Relaxed structures: Cu2GaAlS4

One point defect at a time was put into strained Cu2GaAlS4: Cu vacancy (site 1 of 2); Cu vacancy (site 2 of 2). The perfect cell has 32 atoms. Its lattice was held, and the atoms relaxed.

Cu2GaAlS4 (I-4), under +2.25% of biaxial strain in the (001) plane, relaxed in PBE (GPAW):
{"group": "I-4", "cell": {"a": 5.494, "c": 10.34}, "sites": [["Al", "2b", 0, 0, 0.5], ["Cu", "2a", 0, 0, 0], ["Cu", "2c", 0, 0.5, 0.25], ["Ga", "2d", 0, 0.5, 0.75], ["S", "8g", 0.2461, 0.2461, 0.623]]}

A neutral Cu vacancy (site 1 of 2) in Cu2GaAlS4 (I-4), under +2.25% of biaxial strain in the (001) plane, 32-atom cell, spin-polarized, relaxed in PBE (GPAW):
{"group": "I-4", "cell": {"a": 7.769, "c": 20.681}, "sites": [["Al", "8g", 0.2466, 0.2526, 0.1233], ["Cu", "2b", 0, 0, 0.5], ["Cu", "2c", 0, 0.5, 0.25], ["Cu", "2d", 0, 0.5, 0.75], ["Cu", "8g", 0.2456, 0.7505, 0.1234], ["Ga", "4e", 0, 0, 0.2493], ["Ga", "4f", 0, 0.5, 0.0038], ["S", "8g", 0.0025, 0.751, 0.3132], ["S", "8g", 0.0031, 0.2514, 0.5632], ["S", "8g", 0.0049, 0.7492, 0.8141], ["S", "8g", 0.0055, 0.2473, 0.0623]]}

A neutral Cu vacancy (site 2 of 2) in Cu2GaAlS4 (I-4), under +2.25% of biaxial strain in the (001) plane, 32-atom cell, spin-polarized, relaxed in PBE (GPAW):
{"group": "I-4", "cell": {"a": 7.769, "c": 20.681}, "sites": [["Al", "4e", 0, 0, 0.2493], ["Al", "4f", 0, 0.5, 0.0036], ["Cu", "2b", 0, 0, 0.5], ["Cu", "2c", 0, 0.5, 0.25], ["Cu", "2d", 0, 0.5, 0.75], ["Cu", "8g", 0.2459, 0.2502, 0.1235], ["Ga", "8g", 0.2455, 0.748, 0.1229], ["S", "8g", 0.0005, 0.2549, 0.5614], ["S", "8g", 0.0006, 0.7547, 0.3114], ["S", "8g", 0.001, 0.2468, 0.8122], ["S", "8g", 0.001, 0.7494, 0.0601]]}
